Crystal record: ScTi4TaGa8 (C2/m)

The starting structure is that of ZrTi2Ga4 (I4/mmm), with Zr replaced by equal parts of Sc and Ta in one ordered arrangement.

Structure relaxed by PBE in the program VASP. Also run on that structure: LAK (VASP). Relaxed separately: the machine-learned potential PET-MAD-S 1.6.

Computing times, on virtual CPUs of a shared server
Method | k-points | One run
PBE (VASP) | 6×6×4 | 3.2 min on 6 CPUs
LAK (VASP) | 6×6×4 | 4.4 min on 16 CPUs
PET-MAD-S 1.6 | n/a | under 1 s on 1 CPU
One run is the wall time to compute the 14-atom cell from scratch, at fixed geometry with those k-points, plus any analysis of its bands, orbitals and charges, which differs between methods.

The density of states is a broadened average over interpolated bands, and can be 20% or more from the value at the Fermi level itself. The k-mesh alone can make changes of about 3% in the density of states, so its trend here is hardly resolved.

Monoclinic, C2/m (No. 12), with a = 8.475 Å, b = 6.539 Å, c = 8.506 Å, β = 100.2°
Sc 2a (0, 0, 0)
Ti 4i (0.125, 0, 0.624), 4i (0.627, 0, 0.126)
Ga 8j (0.353, 0.197, 0.157), 8j (0.152, 0.200, 0.353)
Ta 2d (0, 1/2, 1/2)

Property | Method and value
Formation energy (eV/atom) | PBE gives −0.409, PET-MAD-S 1.6 gives −0.474
Volume per atom (Å³) | PBE gives 16.57, PET-MAD-S 1.6 gives 16.29
Bulk modulus (GPa) | PET-MAD-S 1.6 gives 108
Density of states within 0.4 eV of E_F (states/eV per atom) | PBE gives 0.68, LAK gives 0.59

It has no band gap in PBE, and the states at the Fermi level are mainly Ti d.

At 0 K, PET-MAD-S 1.6 finds no imaginary vibration in a supercell of 56 atoms.